Computed properties of Ni2PAsSe6 (Cm)

The starting structure is that of NiPS3 (C2/m), with half of the P replaced by As and S replaced by Se in one ordered arrangement.

Method
Structure relaxed by rev-vdW-DF2 in the program VASP.

Computing times, on virtual CPUs of a shared server
Method | k-points | One run
rev-vdW-DF2 (VASP) | 7×7×6 | 2.7 min on 6 CPUs
One run is the wall time to compute the 10-atom cell from scratch, at fixed geometry with those k-points, plus any analysis of its bands, orbitals and charges, which differs between methods.

A machine-learned potential finds that this structure, once disturbed, distorts and gains at least 12 meV per atom. The density of states is a broadened average over interpolated bands, and can be 20% or more from the value at the Fermi level itself. The properties listed below are for a state with no moment on Ni. The formation energy's elemental references include orthorhombic P.

Properties
Property | rev-vdW-DF2
Formation energy (eV/atom) | −0.136
Volume per atom (Å³) | 20.94
Density of states at E_F (states/eV per atom) | 0.71

It has no band gap in rev-vdW-DF2, and the states at the Fermi level are mainly Ni d and Se p.

Structure
The crystal is monoclinic (Cm). Its primitive cell in fractional coordinates:
a, b, c = 6.228, 6.228, 6.476 Å; α, β, γ = 97.82°, 97.82°, 119.97°
P 0.9593 0.9593 0.8711
Ni 0.3282 0.663 0.9788
Ni 0.663 0.3282 0.9788
As 0.0746 0.0746 0.2635
Se 0.584 0.927 0.7456
Se 0.0651 0.4796 0.2198
Se 0.6444 0.6444 0.2225
Se 0.2747 0.2747 0.7546
Se 0.927 0.584 0.7456
Se 0.4796 0.0651 0.2198